Relaxed structures: Mo3InTe3

Films of Mo3InTe3 with (0001) faces were cut to different thicknesses. Each has the bulk's composition, and bare surfaces. Indices refer to the conventional cell of the ordered crystal (P63/m). The in-plane lattice was held at the bulk's, and all atoms relaxed.

Mo3InTe3 (P63/m), relaxed in PBE:
{"group": "P6_3/m", "cell": {"a": 9.637, "c": 4.604}, "sites": [["In", "2c", "1/3", "2/3", 0.25], ["Mo", "6h", 0.0268, 0.8562, 0.25], ["Te", "6h", 0.0579, 0.6928, 0.75]]}

The (0001) surface of Mo3InTe3 (P63/m), 4.6 Å film, relaxed in PBE:
14
Lattice="9.637 -0.0002 0 -4.8183 8.3459 0 0 0 15.3022" pbc="T T F"
Te 2.928 1.129 6.319
Te 7.195 1.971 6.319
Te 4.332 5.246 6.319
Mo 0.234 1.47 6.582
Mo -3.662 7.409 6.582
Mo 3.429 7.813 6.582
In 0 5.564 7.001
In 4.819 2.782 8.301
Mo 1.39 0.533 8.72
Mo 8.481 0.937 8.72
Mo 4.585 6.876 8.72
Te 0.486 3.1 8.983
Te -2.377 6.375 8.983
Te 1.891 7.217 8.983

The (0001) surface of Mo3InTe3 (P63/m), 6.9 Å film, relaxed in PBE:
21
Lattice="9.637 -0.0002 0 -4.8183 8.3459 0 0 0 17.6044" pbc="T T F"
Te 3.17 0.455 6.398
Te 7.658 2.518 6.398
Te 3.628 5.373 6.398
Mo 0.534 1.312 6.574
Mo -3.949 7.227 6.574
Mo 3.415 8.152 6.574
In 0 5.564 6.704
Mo 1.594 0.229 8.802
Mo 8.642 1.265 8.802
In 4.819 2.782 8.802
Te 1.192 3.024 8.802
Te -2.796 5.802 8.802
Mo 4.22 6.851 8.802
Te 1.604 7.866 8.802
In 0 5.564 10.9
Mo 0.534 1.312 11.03
Mo -3.949 7.227 11.03
Mo 3.415 8.152 11.03
Te 3.17 0.455 11.206
Te 7.658 2.518 11.206
Te 3.628 5.373 11.206

The (0001) surface of Mo3InTe3 (P63/m), 9.2 Å film, relaxed in PBE:
28
Lattice="9.637 -0.0002 0 -4.8183 8.3459 0 0 0 19.9066" pbc="T T F"
Te 3.171 0.487 6.388
Te 7.629 2.502 6.388
Te 3.655 5.356 6.388
Mo 0.536 1.298 6.554
Mo -3.962 7.233 6.554
Mo 3.427 8.161 6.554
In 0 5.564 6.702
In 4.819 2.782 8.322
Mo 1.55 0.284 8.807
Mo 8.616 1.2 8.807
Te 1.104 3.066 8.819
Te -2.715 5.857 8.819
Mo 4.29 6.861 8.807
Te 1.612 7.769 8.819
Te 3.207 0.577 11.087
Mo 0.529 1.485 11.1
Te 7.534 2.489 11.087
Te 3.715 5.28 11.087
Mo -3.797 7.146 11.1
Mo 3.268 8.062 11.1
In 0 5.564 11.585
In 4.819 2.782 13.205
Mo 1.392 0.185 13.353
Mo 8.781 1.113 13.353
Mo 4.283 7.048 13.353
Te 1.163 2.99 13.518
Te -2.811 5.844 13.518
Te 1.648 7.858 13.518

The (0001) surface of Mo3InTe3 (P63/m), 11.5 Å film, relaxed in PBE:
35
Lattice="9.637 -0.0002 0 -4.8183 8.3459 0 0 0 22.2088" pbc="T T F"
Te 3.159 0.507 6.388
Te 7.619 2.482 6.388
Te 3.678 5.357 6.388
Mo 0.518 1.329 6.582
Mo -3.927 7.233 6.582
Mo 3.409 8.13 6.582
In 0 5.564 6.708
In 4.819 2.782 8.434
Mo 1.556 0.249 8.786
Mo 8.643 1.223 8.786
Te 1.156 3.05 8.814
Te -2.755 5.819 8.814
Mo 4.256 6.873 8.786
Te 1.599 7.822 8.814
Te 3.244 0.535 11.104
Mo 0.538 1.429 11.104
Te 7.552 2.542 11.104
Te 3.66 5.269 11.104
In 0 5.564 11.104
Mo -3.85 7.166 11.104
Mo 3.312 8.097 11.104
Mo 1.556 0.249 13.423
Mo 8.643 1.223 13.423
Te 1.156 3.05 13.395
Te -2.755 5.819 13.395
Mo 4.256 6.873 13.423
Te 1.599 7.822 13.395
In 4.819 2.782 13.775
In 0 5.564 15.501
Mo 0.518 1.329 15.626
Mo -3.927 7.233 15.626
Mo 3.409 8.13 15.626
Te 3.159 0.507 15.821
Te 7.619 2.482 15.821
Te 3.678 5.357 15.821
